Hexagonal V7Cr3Si6 from first principles

The starting structure is that of Ta3V7Si6 (P-62m), with Ta replaced by Cr.

VASP relaxed the atoms and the lattice in PBE, with PBE PAW potentials (Si, V_pv, Cr_pv), a 520 eV cutoff, Gaussian smearing of 0.1 eV and 4×4×6 k-points along the computed cell's own vectors. The spins are collinear and spin–orbit coupling is left out, so no moment has an orbital part. An atom's moment is the part within a sphere round it, so the atoms' moments needn't add up to the cell's. In a test, such moments on V to Ni lay typically 0.2 to 0.4 μB from measured ordered moments. In a test, a search of spin orders like the one below ended with antiparallel spins for three in four known antiferromagnets, and with parallel ones for seven in eight ferromagnets.

Computing times, on virtual CPUs of a shared Intel Xeon server
Method | k-points | Work | Runs | Total CPU time
PBE (VASP) | 4×4×6 | 1 cell of 16 atoms, relaxed | 6 | 1.9 h
A total includes any relaxation, mostly from another method's geometry, and further runs for band edges, spin states, other properties or references, whose cells and meshes can differ.

The PBE formation energy is against the pure elements, each relaxed by the same method, and has no fitted corrections. In a test on known compounds, such values lay typically 0.05 eV per atom from measured enthalpies, and over 0.18 in one case of ten. It doesn't show whether the crystal is stable against other compounds.

Net spin moment of the 16-atom cell: PBE gives 0.87 μB
Formation energy: PBE gives −0.425 eV/atom
Volume: PBE gives 13.04 Å³ per atom

In PBE the state given has antiparallel spins that don't cancel, and no gap or one of under 0.1 eV. Its spins started with sizes of 3 μB on Cr. The crystal was first relaxed from a start with parallel spins, and one other pattern of signs was then tried at that geometry. That lay 23 meV per atom of Cr below the first state, so it was relaxed in its turn and is the one given. The first had parallel spins, with a net moment of 3.42 μB for this cell. An order that wasn't tried may lie lower. The relaxation kept the symmetry of the atoms and their starting spins. Any distortions of under 0.02 Å were then averaged out.

The crystal is hexagonal (P-62m). Its 16-atom cell in fractional coordinates:
a, b, c = 7.073, 7.073, 4.816 Å; α, β, γ = 90°, 90°, 120°
Si 0.3965 0 0.5
Si 0 0.3965 0.5
Si 0.6036 0.6036 0.5
Si 0.6086 0 0
Si 0 0.6086 0
Si 0.3914 0.3914 0
V 0.3333 0.6667 0.7502
V 0.6667 0.3333 0.7502
V 0.6667 0.3333 0.2498
V 0.3333 0.6667 0.2498
V 0.7582 0 0.5
V 0 0.7582 0.5
V 0.2418 0.2418 0.5
Cr 0.2463 0 0
Cr 0 0.2463 0
Cr 0.7537 0.7537 0

Spin moments in μB, in the same order of atoms:
PBE: −0.01 −0.01 0.01 −0.01 −0.01 −0.01 −0.01 −0.01 −0.01 −0.01 0.04 0.04 −0.32 1.50 1.50 −1.80